MgScNi4 (F-43m)

This crystal was modelled from MgHfNi4 (F-43m) by replacing Hf by Sc.

We optimised the atoms and lattice with plane-wave r2SCAN in our DFT code, keeping the symmetry. For comparison we relaxed it with the hybrid HSE06 (our DFT code).

Computing times, on virtual CPUs of a shared AMD EPYC server
Method | k-points | One run
r2SCAN (our DFT code) | 10×10×10 | 40 s on 1 CPU
LAK (VASP) | 10×10×10 | not given
rMS-RPBEl (VASP) | 10×10×10 | not given
HSE06 (our DFT code) | 8×8×8 | 59 s on 6 CPUs
PBEsol+DMFT (w2dynamics) | 16×16×16 | not given
One run is the wall time to compute the 6-atom cell from scratch, at fixed geometry with those k-points, plus any analysis of its bands, orbitals and charges, which differs between methods. DMFT's k-points and times are for primitive cells, which can have fewer atoms, and one run covers its bands and all the iterations of its loop.

The properties listed below are for a state with no moment on Ni. The plasma energy is the unscreened one, from the bands' slopes on the Fermi surface, which was sampled on a fine grid of its own, and not on the k-mesh. It is not the plasmon's energy, which is shifted by transitions between bands. Among metals that have been measured, Drude fits to optical data mostly come within 10% of such values for simple and noble metals. They are up to about 40% lower for transition metals and their compounds, and lower still for strongly correlated ones. The resistivity is only the part that phonons cause in a perfect, ordered crystal, by the Boltzmann equation with harmonic phonons and no thermal expansion. In tests, half of 74 compounds measured 1.1 to 2 times r2SCAN's value, or 1.2 to 2.1 times PBEsol's, in part from their defects. A quarter measured more, carbides often several times as much, and a few about a third less than was computed. HSE06 tends to make a metal's bands too wide and its moments too large, so a GGA is often nearer to measurement.

Formation energy (eV/atom): r2SCAN gives −0.387, HSE06 gives −0.334
Volume per atom (Å³): r2SCAN gives 13.02, HSE06 gives 13.07
Resistivity from phonons at 300 K (mean over directions), in μΩ cm: r2SCAN gives 12.2
Drude plasma energy (mean over directions), in eV: r2SCAN gives 3.93

It has no band gap in r2SCAN, and the states at the Fermi level are mainly Ni d. It has none in HSE06 either. Dynamical mean-field theory (PBEsol+DMFT in w2dynamics; U = 8.5 eV and J = 0.93 eV on Ni d) describes the paramagnet at 600 K. Such results depend on U and J. The paramagnet is a Fermi liquid. It has a mass enhancement of 1.5 and no large unscreened d moment.

At 0 K, r2SCAN finds no imaginary vibration in a supercell of 162 atoms.

The crystal is cubic (F-43m). Its primitive cell in JSON:
{"lattice_angstrom": [[0.0, 3.393, 3.393], [3.393, 0.0, 3.393], [3.393, 3.393, 0.0]], "species": ["Mg", "Ni", "Ni", "Ni", "Ni", "Sc"], "fractional": [[0.0, 0.0, 0.0], [0.3743, 0.8771, 0.3743], [0.3743, 0.3743, 0.8771], [0.3743, 0.3743, 0.3743], [0.8771, 0.3743, 0.3743], [0.75, 0.75, 0.75]]}